Computed properties of Hf2ZrSnO8 (Pmmm)

This crystal was modelled from HfSnO4 (Pmmm; itself made from HfO2 by substitution) by replacing 50% of the Sn by Zr in an ordered pattern.

How was it computed?
We optimised the atoms and lattice with plane-wave PBEsol in VASP, keeping the symmetry. We then ran the hybrid B3LYP (VASP) and r2SCAN+rVV10 (VASP) on the result. For comparison we relaxed it with the machine-learned potential SevenNet-0.

Computing times, on virtual CPUs of a shared server
Method | k-points | One run
PBEsol (VASP) | 7×4×4 | 4.1 min on 1 CPU
r2SCAN+rVV10 (VASP) | 7×4×4 | 8.6 min on 2 CPUs
B3LYP (VASP) | 4×2×2 | 5.8 min on 6 CPUs
SevenNet-0 | n/a | under 1 s on 1 CPU
One run is the wall time to compute the 12-atom cell from scratch, at fixed geometry with those k-points, plus any analysis of its bands, orbitals and charges, which differs between methods.

Where are the atoms?
Orthorhombic, Pmmm (No. 47), with a = 3.207 Å, b = 6.803 Å, c = 6.835 Å
O 2p (1/2, 0.306, 1/2), 2q (0, 0, 0.307), 2o (1/2, 0.196, 0), 2r (0, 1/2, 0.195)
Zr 1a (0, 0, 0)
Sn 1f (1/2, 1/2, 0)
Hf 1d (1/2, 0, 1/2), 1g (0, 1/2, 1/2)

Hf has 6 O at 2.08 Å; Zr has 6 O at 2.09 to 2.10 Å; Sn has 6 O at 2.07 to 2.09 Å.

What is known of its stability?
At 0 K, PBEsol finds no imaginary vibration at the zone centre.

What does the calculation predict?
Property | Method and value
Band gap (eV) | PBEsol gives 2.37, B3LYP gives 4.44, r2SCAN+rVV10 gives 3.06
Formation energy (eV/atom) | PBEsol gives −3.129, SevenNet-0 gives −3.044
Volume per atom (Å³) | PBEsol gives 12.43, SevenNet-0 gives 12.83
Mean static permittivity | PBEsol gives 23.3
Bulk modulus (GPa) | PBEsol gives 214, SevenNet-0 gives 188
Harmonic-mean electron mass (m_e) | PBEsol gives 0.411, r2SCAN+rVV10 gives 0.441
Harmonic-mean hole mass (m_e) | PBEsol gives 1.80, r2SCAN+rVV10 gives 1.79
Long-wavelength refractive index | PBEsol gives 2.17

In PBEsol the gap is direct; the valence edge is mainly O p; the conduction edge is mainly Sn s and Zr d.